Relaxed structures: SiO2

Shear strain was applied to SiO2 between [1-100] and [0001]. The strain is the decrease of the right angle between them, in hundredths of a radian. Only the atoms relaxed in the strained cells.

SiO2 (P3221), relaxed in HSE06 (our DFT code):
{"group": "P3_221", "cell": {"a": 4.977, "c": 5.462}, "sites": [["O", "6c", 0.1591, 0.7433, 0.5387], ["Si", "3a", 0, 0.476, "1/3"]]}

SiO2 (P3221), relaxed in r2SCAN+D3(BJ) (VASP):
{"group": "P3_221", "cell": {"a": 4.883, "c": 5.391}, "sites": [["O", "6c", 0.1367, 0.7251, 0.5532], ["Si", "3a", 0, 0.4653, "1/3"]]}
